Relaxed structures: YAlN2

In YAlN2, every Al atom was replaced by Ga or In. Each began in the structure of YAlN2, and the atoms and the lattice relaxed within its symmetry.

YInN2 (I41/amd), relaxed in PBEsol (VASP):
{"group": "I4_1/amd", "origin": 2, "cell": {"a": 4.83, "c": 9.267}, "sites": [["In", "4a", 0, 0.25, 0.875], ["N", "8e", 0, 0.25, 0.1219], ["Y", "4b", 0, 0.25, 0.375]]}

YGaN2 (I41/amd), held on the lattice of YAlN2, relaxed in PBEsol (VASP):
{"group": "I4_1/amd", "origin": 2, "cell": {"a": 4.681, "c": 8.549}, "sites": [["Ga", "4a", 0, 0.25, 0.875], ["N", "8e", 0, 0.25, 0.1063], ["Y", "4b", 0, 0.25, 0.375]]}
